Relaxed structures: CaPdAg

In CaPdAg, a fraction x of the Ca atoms was replaced by Sr. Every composition used one cell of 12 atoms with 4 of these sites, and the atoms and the lattice relaxed.

CaPdAg (Imma), relaxed in GAM (VASP):
{"group": "Imma", "cell": {"a": 5.672, "b": 5.893, "c": 8.09}, "sites": [["Ag", "4c", 0.25, 0.25, 0.25], ["Ca", "4e", 0, 0.25, 0.6274], ["Pd", "4a", 0, 0, 0]]}

CaPdAg (Imma), relaxed in HSE12 (our DFT code):
{"group": "Imma", "cell": {"a": 5.503, "b": 5.745, "c": 7.84}, "sites": [["Ag", "4c", 0.25, 0.25, 0.25], ["Ca", "4e", 0, 0.25, 0.6278], ["Pd", "4a", 0, 0, 0]]}

CaPdAg (Imma), relaxed in HSE06 (our DFT code):
{"group": "Imma", "cell": {"a": 5.504, "b": 5.735, "c": 7.84}, "sites": [["Ag", "4c", 0.25, 0.25, 0.25], ["Ca", "4e", 0, 0.25, 0.6278], ["Pd", "4a", 0, 0, 0]]}

CaPdAg (Imma), relaxed in WC (SIESTA):
{"group": "Imma", "cell": {"a": 5.438, "b": 5.605, "c": 7.731}, "sites": [["Ag", "4c", 0.25, 0.25, 0.25], ["Ca", "4e", 0, 0.25, 0.6284], ["Pd", "4a", 0, 0, 0]]}

SrCa3Pd4Ag4 (Pmm2), relaxed in PBEsol (our DFT code):
{"group": "Pmm2", "cell": {"a": 5.447, "b": 5.642, "c": 7.78}, "sites": [["Ag", "2e", 0.2482, 0, 0.2519], ["Ag", "2f", 0.2486, 0.5, 0.7478], ["Ca", "1a", 0, 0, 0.628], ["Ca", "1b", 0, 0.5, 0.3774], ["Ca", "1c", 0.5, 0, 0.8676], ["Pd", "2g", 0, 0.2463, 0.9966], ["Pd", "2h", 0.5, 0.2472, 0.5032], ["Sr", "1d", 0.5, 0.5, 0.1278]]}

SrCa3Pd4Ag4 (Pmm2), relaxed in HSE12 (our DFT code):
{"group": "Pmm2", "cell": {"a": 5.528, "b": 5.787, "c": 7.9}, "sites": [["Ag", "2e", 0.2483, 0, 0.2518], ["Ag", "2f", 0.2486, 0.5, 0.7478], ["Ca", "1a", 0, 0, 0.6277], ["Ca", "1b", 0, 0.5, 0.3789], ["Ca", "1c", 0.5, 0, 0.8673], ["Pd", "2g", 0, 0.2454, 0.9961], ["Pd", "2h", 0.5, 0.2469, 0.5035], ["Sr", "1d", 0.5, 0.5, 0.1278]]}

SrCaPd2Ag2 (Imm2), relaxed in r2SCAN (our DFT code):
{"group": "Imm2", "cell": {"a": 5.522, "b": 5.756, "c": 7.911}, "sites": [["Ag", "4c", 0.2497, 0, 0.2495], ["Ca", "2b", 0, 0.5, 0.3733], ["Pd", "4d", 0, 0.2488, 0.0001], ["Sr", "2a", 0, 0, 0.6275]]}

SrCaPd2Ag2 (Imm2), relaxed in PBEsol (our DFT code):
{"group": "Imm2", "cell": {"a": 5.474, "b": 5.676, "c": 7.835}, "sites": [["Ag", "4c", 0.2497, 0, 0.2496], ["Ca", "2b", 0, 0.5, 0.373], ["Pd", "4d", 0, 0.2491, 0.0001], ["Sr", "2a", 0, 0, 0.6277]]}

SrCaPd2Ag2 (Imm2), relaxed in GAM (VASP):
{"group": "Imm2", "cell": {"a": 5.743, "b": 5.984, "c": 8.206}, "sites": [["Ag", "4c", 0.2498, 0, 0.2494], ["Ca", "2b", 0, 0.5, 0.3735], ["Pd", "4d", 0, 0.2491, 0.0001], ["Sr", "2a", 0, 0, 0.6275]]}

SrCaPd2Ag2 (Imm2), relaxed in HSE12 (our DFT code):
{"group": "Imm2", "cell": {"a": 5.559, "b": 5.826, "c": 7.957}, "sites": [["Ag", "4c", 0.2498, 0, 0.2494], ["Ca", "2b", 0, 0.5, 0.3737], ["Pd", "4d", 0, 0.2487, 0], ["Sr", "2a", 0, 0, 0.6275]]}

SrCaPd2Ag2 (Imm2), relaxed in HSE06 (our DFT code):
{"group": "Imm2", "cell": {"a": 5.562, "b": 5.817, "c": 7.957}, "sites": [["Ag", "4c", 0.2498, 0, 0.2494], ["Ca", "2b", 0, 0.5, 0.3735], ["Pd", "4d", 0, 0.2487, 0], ["Sr", "2a", 0, 0, 0.6276]]}

SrCaPd2Ag2 (Imm2), relaxed in WC (SIESTA):
{"group": "Imm2", "cell": {"a": 5.49, "b": 5.671, "c": 7.843}, "sites": [["Ag", "4c", 0.2498, 0, 0.2496], ["Ca", "2b", 0, 0.5, 0.3724], ["Pd", "4d", 0, 0.2491, 0.0002], ["Sr", "2a", 0, 0, 0.628]]}

Sr3CaPd4Ag4 (Pmm2), relaxed in PBEsol (our DFT code):
{"group": "Pmm2", "cell": {"a": 5.503, "b": 5.71, "c": 7.879}, "sites": [["Ag", "2e", 0.2486, 0, 0.2523], ["Ag", "2f", 0.2484, 0.5, 0.7483], ["Ca", "1a", 0, 0, 0.6273], ["Pd", "2g", 0, 0.2472, 0.9968], ["Pd", "2h", 0.5, 0.2466, 0.5028], ["Sr", "1b", 0, 0.5, 0.3759], ["Sr", "1c", 0.5, 0, 0.8693], ["Sr", "1d", 0.5, 0.5, 0.1271]]}

Sr3CaPd4Ag4 (Pmm2), relaxed in HSE12 (our DFT code):
{"group": "Pmm2", "cell": {"a": 5.581, "b": 5.865, "c": 8.022}, "sites": [["Ag", "2e", 0.2486, 0, 0.2523], ["Ag", "2f", 0.2486, 0.5, 0.7485], ["Ca", "1a", 0, 0, 0.6263], ["Pd", "2g", 0, 0.2469, 0.9965], ["Pd", "2h", 0.5, 0.2457, 0.5032], ["Sr", "1b", 0, 0.5, 0.3775], ["Sr", "1c", 0.5, 0, 0.8691], ["Sr", "1d", 0.5, 0.5, 0.1262]]}

SrPdAg (Imma), relaxed in r2SCAN (our DFT code):
{"group": "Imma", "cell": {"a": 5.582, "b": 5.834, "c": 8.021}, "sites": [["Ag", "4c", 0.25, 0.25, 0.25], ["Pd", "4a", 0, 0, 0], ["Sr", "4e", 0, 0.25, 0.6268]]}

SrPdAg (Imma), relaxed in PBEsol (our DFT code):
{"group": "Imma", "cell": {"a": 5.533, "b": 5.743, "c": 7.924}, "sites": [["Ag", "4c", 0.25, 0.25, 0.25], ["Pd", "4a", 0, 0, 0], ["Sr", "4e", 0, 0.25, 0.6272]]}

SrPdAg (Imma), relaxed in GAM (VASP):
{"group": "Imma", "cell": {"a": 5.811, "b": 6.073, "c": 8.317}, "sites": [["Ag", "4c", 0.25, 0.25, 0.25], ["Pd", "4a", 0, 0, 0], ["Sr", "4e", 0, 0.25, 0.6268]]}

SrPdAg (Imma), relaxed in HSE12 (our DFT code):
{"group": "Imma", "cell": {"a": 5.607, "b": 5.906, "c": 8.078}, "sites": [["Ag", "4c", 0.25, 0.25, 0.25], ["Pd", "4a", 0, 0, 0], ["Sr", "4e", 0, 0.25, 0.6262]]}

SrPdAg (Imma), relaxed in HSE06 (our DFT code):
{"group": "Imma", "cell": {"a": 5.613, "b": 5.896, "c": 8.078}, "sites": [["Ag", "4c", 0.25, 0.25, 0.25], ["Pd", "4a", 0, 0, 0], ["Sr", "4e", 0, 0.25, 0.6264]]}

SrPdAg (Imma), relaxed in WC (SIESTA):
{"group": "Imma", "cell": {"a": 5.534, "b": 5.747, "c": 7.939}, "sites": [["Ag", "4c", 0.25, 0.25, 0.25], ["Pd", "4a", 0, 0, 0], ["Sr", "4e", 0, 0.25, 0.6273]]}
